Relaxed structures: CdTiCl6

In a sheet of CdTiCl6, a fraction x of the Cl atoms was replaced by Br. Every composition used one cell of 8 atoms with 6 of these sites, and the atoms and the in-plane lattice relaxed.

A sheet of CdTiBrCl5, relaxed in PBEsol (Quantum ESPRESSO):
8
Lattice="3.1604 5.6231 0 -6.4405 0.0761 0 0 0 15.8037" pbc="T T F"
Cl -3.735 0.672 6.51
Cl -0.8 3.012 6.486
Cl -3.527 4.906 6.499
Ti -1.653 4.68 7.839
Cd -1.613 0.963 7.978
Cl -2.602 3.054 9.222
Cl 0.191 4.754 9.282
Br -5.822 0.831 9.398

A sheet of CdTiBr3Cl3, relaxed in PBEsol (Quantum ESPRESSO):
8
Lattice="3.2615 5.5688 0 -6.7148 0.1178 0 0 0 15.8598" pbc="T T F"
Br -0.776 2.993 6.448
Br -3.81 4.7 6.467
Cl -4.039 0.739 6.581
Cd -1.691 0.947 7.852
Ti -1.823 4.786 7.99
Cl -6.112 0.793 9.294
Cl -2.535 3.057 9.341
Br 0.258 4.85 9.466

A sheet of CdTiBr5Cl, relaxed in PBEsol (Quantum ESPRESSO):
8
Lattice="3.2982 5.7169 0 -6.719 0.0808 0 0 0 15.9159" pbc="T T F"
Br -0.855 3.033 6.416
Br -3.775 4.957 6.462
Cl -3.944 0.681 6.574
Ti -1.729 4.865 7.889
Cd -1.66 0.989 8.051
Br -6.025 0.853 9.432
Br -2.703 3.087 9.419
Br 0.289 4.805 9.421

A sheet of CdTiBr6, relaxed in PBEsol (Quantum ESPRESSO):
8
Lattice="3.3666 5.8225 0 -6.7257 0.0043 0 0 0 15.944" pbc="T T F"
Br -3.981 0.746 6.484
Br -0.727 3.077 6.484
Br -3.694 4.92 6.484
Cd -1.681 0.972 7.972
Ti -1.678 4.855 7.972
Br -6.107 0.747 9.46
Br -2.632 3.078 9.46
Br 0.338 4.917 9.46
